Relaxed structures: SnGeSe4

In a sheet of SnGeSe4, a fraction x of the Se atoms was replaced by S. Every composition used one cell of 12 atoms with 8 of these sites, and the atoms and the in-plane lattice relaxed.

A sheet of SnGeSe3S, relaxed in PBEsol (GPAW):
12
Lattice="6.3257 3.6454 0 -6.3257 3.6454 0 0 0 16.0799" pbc="T T F"
Se -0.962 1.817 6.501
Se -4.314 3.645 6.466
Se -0.962 5.474 6.501
S 2.002 3.645 6.637
Ge 0 0 8.04
Sn -3.163 1.823 8.04
Sn 3.163 1.823 8.04
Ge 0 3.645 8.04
S -2.002 3.645 9.443
Se 0.962 1.817 9.579
Se 4.314 3.645 9.614
Se 0.962 5.474 9.579

A sheet of Sn2Ge2Se3S5, relaxed in PBEsol (GPAW):
12
Lattice="6.213 3.5861 0 -6.213 3.5861 0 0 0 16.0176" pbc="T T F"
Se -0.949 1.793 6.455
Se -0.938 5.379 6.473
S -4.244 3.588 6.599
S 1.969 3.584 6.599
Ge 0.006 0.016 8.018
Sn 3.1 1.793 8.027
Ge 0.006 3.57 8.018
Sn 3.104 5.379 8.022
S 0.93 1.793 9.418
S -1.965 3.578 9.448
S 4.248 3.594 9.448
Se 0.947 5.379 9.581

A sheet of Sn2Ge2SeS7, relaxed in PBEsol (GPAW):
12
Lattice="6.147 3.5396 0 -6.147 3.5396 0 0 0 15.9761" pbc="T T F"
Se -0.948 1.77 6.43
S -4.197 3.531 6.561
S 1.95 3.548 6.561
S -0.932 5.309 6.593
Sn 3.071 1.77 8.003
Ge 0.005 3.554 7.994
Sn 3.068 5.309 8.011
Ge 0.005 7.064 7.994
S 0.928 1.77 9.401
S -1.943 3.542 9.446
S 4.204 3.538 9.446
S 0.935 5.309 9.417
